Relaxed structures: SrNi2ZnF8

In SrNi2ZnF8, one F atom in 32 (next to 2 Ni and 1 Zn) was replaced by H, O or S. All runs used one cell of 48 atoms, in which the atoms and the lattice relaxed.

SrNi2ZnF8 (Cmmm), spin-polarized, relaxed in PBEsol:
{"group": "Cmmm", "cell": {"a": 6.783, "b": 7.022, "c": 6.512}, "sites": [["F", "4i", 0, 0.3323, 0], ["F", "4j", 0, 0.3094, 0.5], ["F", "8o", 0.21, 0, 0.284], ["Ni", "4l", 0, 0.5, 0.2637], ["Sr", "2a", 0, 0, 0], ["Zn", "2d", 0, 0, 0.5]]}

SrNi2ZnF8 (Cmmm), spin-polarized, relaxed in r2SCAN:
{"group": "Cmmm", "cell": {"a": 6.792, "b": 7.034, "c": 6.534}, "sites": [["F", "4i", 0, 0.3323, 0], ["F", "4j", 0, 0.3067, 0.5], ["F", "8o", 0.2103, 0, 0.2852], ["Ni", "4l", 0, 0.5, 0.2646], ["Sr", "2a", 0, 0, 0], ["Zn", "2d", 0, 0, 0.5]]}

SrNi2ZnF8 (Cmmm), spin-polarized, relaxed in r2SCAN+rVV10:
{"group": "Cmmm", "cell": {"a": 6.767, "b": 6.994, "c": 6.517}, "sites": [["F", "4i", 0, 0.3323, 0], ["F", "4j", 0, 0.3059, 0.5], ["F", "8o", 0.2106, 0, 0.2851], ["Ni", "4l", 0, 0.5, 0.2645], ["Sr", "2a", 0, 0, 0], ["Zn", "2d", 0, 0, 0.5]]}

H substituting for F (next to 2 Ni and 1 Zn) in SrNi2ZnF8 (Cmmm), 1 in 32, spin-polarized, relaxed in HSE06:
{"group": "Fmm2", "cell": {"a": 13.059, "b": 13.638, "c": 14.276}, "sites": [["F", "4a", 0, 0, 0.0788], ["F", "4a", 0, 0, 0.596], ["F", "4a", 0, 0, 0.8944], ["F", "8b", 0.25, 0.25, 0.1664], ["F", "8b", 0.25, 0.25, 0.3347], ["F", "8c", 0, 0.2466, 0.1544], ["F", "8c", 0, 0.248, 0.8461], ["F", "8d", 0.2459, 0, 0.4111], ["F", "8d", 0.2487, 0, 0.5788], ["F", "16e", 0.105, 0.1031, 0.2612], ["F", "16e", 0.1067, 0.1451, 0.4988], ["F", "16e", 0.1091, 0.1456, 0.9946], ["F", "16e", 0.1095, 0.1053, 0.7461], ["H", "4a", 0, 0, 0.418], ["Ni", "8d", 0.1165, 0, 0.4991], ["Ni", "8d", 0.1175, 0, 0.9922], ["Ni", "16e", 0.1177, 0.2492, 0.2517], ["Sr", "8b", 0.25, 0.25, 0.0002], ["Sr", "8d", 0.2476, 0, 0.2435], ["Zn", "4a", 0, 0, 0.2982], ["Zn", "4a", 0, 0, 0.7481], ["Zn", "8c", 0, 0.2476, 0.0018]]}

H substituting for F (next to 2 Ni and 1 Zn) in SrNi2ZnF8 (Cmmm), 1 in 32, spin-polarized, relaxed in PBEsol:
{"group": "Fmm2", "cell": {"a": 12.922, "b": 13.549, "c": 14.156}, "sites": [["F", "4a", 0, 0, 0.0772], ["F", "4a", 0, 0, 0.5964], ["F", "4a", 0, 0, 0.8949], ["F", "8b", 0.25, 0.25, 0.167], ["F", "8b", 0.25, 0.25, 0.3351], ["F", "8c", 0, 0.2461, 0.1552], ["F", "8c", 0, 0.2476, 0.846], ["F", "8d", 0.2441, 0, 0.4095], ["F", "8d", 0.2484, 0, 0.5766], ["F", "16e", 0.1043, 0.1032, 0.262], ["F", "16e", 0.1062, 0.1449, 0.4989], ["F", "16e", 0.1092, 0.145, 0.994], ["F", "16e", 0.1097, 0.1056, 0.7459], ["H", "4a", 0, 0, 0.4223], ["Ni", "8d", 0.1137, 0, 0.4978], ["Ni", "8d", 0.1187, 0, 0.991], ["Ni", "16e", 0.1181, 0.249, 0.2523], ["Sr", "8b", 0.25, 0.25, 0.0007], ["Sr", "8d", 0.2469, 0, 0.2416], ["Zn", "4a", 0, 0, 0.3026], ["Zn", "4a", 0, 0, 0.749], ["Zn", "8c", 0, 0.2472, 0.0024]]}

H substituting for F (next to 2 Ni and 1 Zn) in SrNi2ZnF8 (Cmmm), 1 in 32, spin-polarized, relaxed in r2SCAN:
{"group": "Fmm2", "cell": {"a": 12.983, "b": 13.566, "c": 14.168}, "sites": [["F", "4a", 0, 0, 0.0802], ["F", "4a", 0, 0, 0.5971], ["F", "4a", 0, 0, 0.8942], ["F", "8b", 0.25, 0.25, 0.1671], ["F", "8b", 0.25, 0.25, 0.335], ["F", "8c", 0, 0.2462, 0.154], ["F", "8c", 0, 0.2479, 0.8474], ["F", "8d", 0.2451, 0, 0.41], ["F", "8d", 0.2483, 0, 0.5773], ["F", "16e", 0.1041, 0.1034, 0.2617], ["F", "16e", 0.1059, 0.1448, 0.4989], ["F", "16e", 0.1085, 0.145, 0.994], ["F", "16e", 0.1089, 0.1058, 0.7462], ["H", "4a", 0, 0, 0.419], ["Ni", "8d", 0.1151, 0, 0.4979], ["Ni", "8d", 0.1176, 0, 0.9917], ["Ni", "16e", 0.1176, 0.2491, 0.2522], ["Sr", "8b", 0.25, 0.25, 0.0008], ["Sr", "8d", 0.2474, 0, 0.2423], ["Zn", "4a", 0, 0, 0.2995], ["Zn", "4a", 0, 0, 0.7478], ["Zn", "8c", 0, 0.2475, 0.0017]]}

H substituting for F (next to 2 Ni and 1 Zn) in SrNi2ZnF8 (Cmmm), 1 in 32, spin-polarized, relaxed in r2SCAN+rVV10:
{"group": "Fmm2", "cell": {"a": 12.947, "b": 13.519, "c": 14.079}, "sites": [["F", "4a", 0, 0, 0.0822], ["F", "4a", 0, 0, 0.5975], ["F", "4a", 0, 0, 0.8946], ["F", "8b", 0.25, 0.25, 0.1671], ["F", "8b", 0.25, 0.25, 0.3351], ["F", "8c", 0, 0.2464, 0.1535], ["F", "8c", 0, 0.248, 0.8478], ["F", "8d", 0.2452, 0, 0.4099], ["F", "8d", 0.2482, 0, 0.5773], ["F", "16e", 0.1042, 0.1035, 0.2612], ["F", "16e", 0.106, 0.1447, 0.4988], ["F", "16e", 0.1085, 0.1448, 0.9941], ["F", "16e", 0.1088, 0.1059, 0.7464], ["H", "4a", 0, 0, 0.4185], ["Ni", "8d", 0.1149, 0, 0.4975], ["Ni", "8d", 0.1177, 0, 0.9923], ["Ni", "16e", 0.1176, 0.2491, 0.2521], ["Sr", "8b", 0.25, 0.25, 0.0009], ["Sr", "8d", 0.2476, 0, 0.2422], ["Zn", "4a", 0, 0, 0.2983], ["Zn", "4a", 0, 0, 0.748], ["Zn", "8c", 0, 0.2475, 0.0017]]}

O substituting for F (next to 2 Ni and 1 Zn) in SrNi2ZnF8 (Cmmm), 1 in 32, spin-polarized, relaxed in HSE06:
{"group": "Fmm2", "cell": {"a": 13.112, "b": 13.687, "c": 14.165}, "sites": [["F", "4a", 0, 0, 0.0957], ["F", "4a", 0, 0, 0.5978], ["F", "4a", 0, 0, 0.904], ["F", "8b", 0.25, 0.25, 0.166], ["F", "8b", 0.25, 0.25, 0.3342], ["F", "8c", 0, 0.2493, 0.3463], ["F", "8c", 0, 0.25, 0.1542], ["F", "8d", 0.2487, 0, 0.5825], ["F", "8d", 0.2499, 0, 0.4146], ["F", "16e", 0.1075, 0.1459, 0.4998], ["F", "16e", 0.1081, 0.105, 0.7507], ["F", "16e", 0.1083, 0.1051, 0.2499], ["F", "16e", 0.1084, 0.1449, 0.0001], ["Ni", "8d", 0.1155, 0, 0.4977], ["Ni", "8d", 0.1183, 0, 0.9995], ["Ni", "16e", 0.118, 0.2499, 0.7504], ["O", "4a", 0, 0, 0.4067], ["Sr", "8b", 0.25, 0.25, 0], ["Sr", "8d", 0.2498, 0, 0.7484], ["Zn", "4a", 0, 0, 0.2518], ["Zn", "4a", 0, 0, 0.7501], ["Zn", "8c", 0, 0.2487, 0.0015]]}

O substituting for F (next to 2 Ni and 1 Zn) in SrNi2ZnF8 (Cmmm), 1 in 32, spin-polarized, relaxed in PBEsol:
{"group": "Fmm2", "cell": {"a": 12.966, "b": 13.58, "c": 14.119}, "sites": [["F", "4a", 0, 0, 0.0833], ["F", "4a", 0, 0, 0.5998], ["F", "4a", 0, 0, 0.899], ["F", "8b", 0.25, 0.25, 0.1665], ["F", "8b", 0.25, 0.25, 0.3344], ["F", "8c", 0, 0.2482, 0.3464], ["F", "8c", 0, 0.2483, 0.1554], ["F", "8d", 0.2439, 0, 0.4106], ["F", "8d", 0.2489, 0, 0.5776], ["F", "16e", 0.107, 0.1043, 0.2523], ["F", "16e", 0.108, 0.1453, 0.5053], ["F", "16e", 0.1086, 0.145, 0.9953], ["F", "16e", 0.1087, 0.1059, 0.7502], ["Ni", "8d", 0.1129, 0, 0.4963], ["Ni", "8d", 0.1184, 0, 0.9945], ["Ni", "16e", 0.1182, 0.2492, 0.2512], ["O", "4a", 0, 0, 0.4168], ["Sr", "8b", 0.25, 0.25, 0], ["Sr", "8d", 0.2495, 0, 0.2431], ["Zn", "4a", 0, 0, 0.2784], ["Zn", "4a", 0, 0, 0.7506], ["Zn", "8c", 0, 0.2485, 0.0027]]}

O substituting for F (next to 2 Ni and 1 Zn) in SrNi2ZnF8 (Cmmm), 1 in 32, spin-polarized, relaxed in r2SCAN:
{"group": "Fmm2", "cell": {"a": 13.021, "b": 13.617, "c": 14.06}, "sites": [["F", "4a", 0, 0, 0.0948], ["F", "4a", 0, 0, 0.5981], ["F", "4a", 0, 0, 0.9026], ["F", "8b", 0.25, 0.25, 0.1664], ["F", "8b", 0.25, 0.25, 0.3343], ["F", "8c", 0, 0.2487, 0.348], ["F", "8c", 0, 0.2498, 0.1539], ["F", "8d", 0.2462, 0, 0.5792], ["F", "8d", 0.2473, 0, 0.4121], ["F", "16e", 0.1073, 0.145, 0.5021], ["F", "16e", 0.1074, 0.1056, 0.7513], ["F", "16e", 0.1077, 0.1054, 0.2505], ["F", "16e", 0.1079, 0.1445, 0.9993], ["Ni", "8d", 0.1125, 0, 0.4941], ["Ni", "8d", 0.1182, 0, 0.9987], ["Ni", "16e", 0.1179, 0.2499, 0.2509], ["O", "4a", 0, 0, 0.409], ["Sr", "8b", 0.25, 0.25, 0.0001], ["Sr", "8d", 0.2498, 0, 0.7451], ["Zn", "4a", 0, 0, 0.2613], ["Zn", "4a", 0, 0, 0.7509], ["Zn", "8c", 0, 0.2488, 0.0019]]}

O substituting for F (next to 2 Ni and 1 Zn) in SrNi2ZnF8 (Cmmm), 1 in 32, spin-polarized, relaxed in r2SCAN+rVV10:
{"group": "Fmm2", "cell": {"a": 12.986, "b": 13.569, "c": 13.971}, "sites": [["F", "4a", 0, 0, 0.0967], ["F", "4a", 0, 0, 0.5983], ["F", "4a", 0, 0, 0.903], ["F", "8b", 0.25, 0.25, 0.1664], ["F", "8b", 0.25, 0.25, 0.3344], ["F", "8c", 0, 0.2486, 0.3486], ["F", "8c", 0, 0.2498, 0.6535], ["F", "8d", 0.2458, 0, 0.5791], ["F", "8d", 0.2479, 0, 0.412], ["F", "16e", 0.1074, 0.1057, 0.7518], ["F", "16e", 0.1075, 0.1448, 0.502], ["F", "16e", 0.1079, 0.1443, 0.9998], ["F", "16e", 0.1079, 0.1057, 0.2499], ["Ni", "8d", 0.1123, 0, 0.4936], ["Ni", "8d", 0.1185, 0, 0.999], ["Ni", "16e", 0.1179, 0.25, 0.2509], ["O", "4a", 0, 0, 0.4076], ["Sr", "8b", 0.25, 0.25, 0.0002], ["Sr", "8d", 0.2498, 0, 0.7451], ["Zn", "4a", 0, 0, 0.2585], ["Zn", "4a", 0, 0, 0.751], ["Zn", "8c", 0, 0.2489, 0.0017]]}

S substituting for F (next to 2 Ni and 1 Zn) in SrNi2ZnF8 (Cmmm), 1 in 32, spin-polarized, relaxed in HSE06:
{"group": "Fmm2", "cell": {"a": 13.184, "b": 13.687, "c": 14.376}, "sites": [["F", "4a", 0, 0, 0.0892], ["F", "4a", 0, 0, 0.6041], ["F", "4a", 0, 0, 0.9045], ["F", "8b", 0.25, 0.25, 0.1646], ["F", "8b", 0.25, 0.25, 0.3331], ["F", "8c", 0, 0.244, 0.3423], ["F", "8c", 0, 0.247, 0.654], ["F", "8d", 0.2475, 0, 0.9207], ["F", "8d", 0.2477, 0, 0.0888], ["F", "16e", 0.1076, 0.1457, 0.9993], ["F", "16e", 0.1088, 0.1471, 0.5088], ["F", "16e", 0.1089, 0.1044, 0.7535], ["F", "16e", 0.1106, 0.1065, 0.2347], ["Ni", "8d", 0.1184, 0, 0.9987], ["Ni", "8d", 0.1226, 0, 0.5094], ["Ni", "16e", 0.1184, 0.2496, 0.7482], ["S", "4a", 0, 0, 0.3962], ["Sr", "8b", 0.25, 0.25, 0.4987], ["Sr", "8d", 0.2487, 0, 0.2554], ["Zn", "4a", 0, 0, 0.2281], ["Zn", "4a", 0, 0, 0.752], ["Zn", "8c", 0, 0.2491, 0.0083]]}

S substituting for F (next to 2 Ni and 1 Zn) in SrNi2ZnF8 (Cmmm), 1 in 32, spin-polarized, relaxed in PBEsol:
{"group": "Fmm2", "cell": {"a": 13.073, "b": 13.589, "c": 14.181}, "sites": [["F", "4a", 0, 0, 0.0893], ["F", "4a", 0, 0, 0.6027], ["F", "4a", 0, 0, 0.905], ["F", "8b", 0.25, 0.25, 0.1651], ["F", "8b", 0.25, 0.25, 0.3331], ["F", "8c", 0, 0.2437, 0.3444], ["F", "8c", 0, 0.2474, 0.6554], ["F", "8d", 0.2464, 0, 0.0863], ["F", "8d", 0.2498, 0, 0.9188], ["F", "16e", 0.1076, 0.1455, 0.9982], ["F", "16e", 0.1085, 0.105, 0.7547], ["F", "16e", 0.1094, 0.1465, 0.5121], ["F", "16e", 0.1108, 0.1068, 0.2352], ["Ni", "8d", 0.1193, 0, 0.5043], ["Ni", "8d", 0.1193, 0, 0.9986], ["Ni", "16e", 0.1186, 0.2498, 0.7486], ["S", "4a", 0, 0, 0.3984], ["Sr", "8b", 0.25, 0.25, 0.499], ["Sr", "8d", 0.2495, 0, 0.2526], ["Zn", "4a", 0, 0, 0.2305], ["Zn", "4a", 0, 0, 0.7534], ["Zn", "8c", 0, 0.2497, 0.0051]]}

S substituting for F (next to 2 Ni and 1 Zn) in SrNi2ZnF8 (Cmmm), 1 in 32, spin-polarized, relaxed in r2SCAN:
{"group": "Fmm2", "cell": {"a": 13.117, "b": 13.607, "c": 14.235}, "sites": [["F", "4a", 0, 0, 0.0891], ["F", "4a", 0, 0, 0.605], ["F", "4a", 0, 0, 0.9036], ["F", "8b", 0.25, 0.25, 0.1646], ["F", "8b", 0.25, 0.25, 0.3326], ["F", "8c", 0, 0.2426, 0.3454], ["F", "8c", 0, 0.2468, 0.6539], ["F", "8d", 0.2475, 0, 0.088], ["F", "8d", 0.2491, 0, 0.9205], ["F", "16e", 0.107, 0.1453, 0.9984], ["F", "16e", 0.1081, 0.1051, 0.755], ["F", "16e", 0.1086, 0.1465, 0.5115], ["F", "16e", 0.11, 0.1069, 0.2331], ["Ni", "8d", 0.1188, 0, 0.9987], ["Ni", "8d", 0.1208, 0, 0.508], ["Ni", "16e", 0.1182, 0.2497, 0.7479], ["S", "4a", 0, 0, 0.3967], ["Sr", "8b", 0.25, 0.25, 0.4986], ["Sr", "8d", 0.2489, 0, 0.2547], ["Zn", "4a", 0, 0, 0.2287], ["Zn", "4a", 0, 0, 0.7534], ["Zn", "8c", 0, 0.2495, 0.005]]}

S substituting for F (next to 2 Ni and 1 Zn) in SrNi2ZnF8 (Cmmm), 1 in 32, spin-polarized, relaxed in r2SCAN+rVV10:
{"group": "Fmm2", "cell": {"a": 13.082, "b": 13.549, "c": 14.149}, "sites": [["F", "4a", 0, 0, 0.0886], ["F", "4a", 0, 0, 0.6057], ["F", "4a", 0, 0, 0.9032], ["F", "8b", 0.25, 0.25, 0.1645], ["F", "8b", 0.25, 0.25, 0.3325], ["F", "8c", 0, 0.2418, 0.3464], ["F", "8c", 0, 0.2465, 0.6537], ["F", "8d", 0.247, 0, 0.0884], ["F", "8d", 0.2498, 0, 0.9208], ["F", "16e", 0.1071, 0.1453, 0.9978], ["F", "16e", 0.1083, 0.1053, 0.7557], ["F", "16e", 0.1088, 0.1463, 0.5126], ["F", "16e", 0.11, 0.107, 0.2319], ["Ni", "8d", 0.119, 0, 0.9985], ["Ni", "8d", 0.1208, 0, 0.5085], ["Ni", "16e", 0.1182, 0.2497, 0.7477], ["S", "4a", 0, 0, 0.3965], ["Sr", "8b", 0.25, 0.25, 0.4985], ["Sr", "8d", 0.2487, 0, 0.255], ["Zn", "4a", 0, 0, 0.2283], ["Zn", "4a", 0, 0, 0.7538], ["Zn", "8c", 0, 0.2497, 0.0039]]}
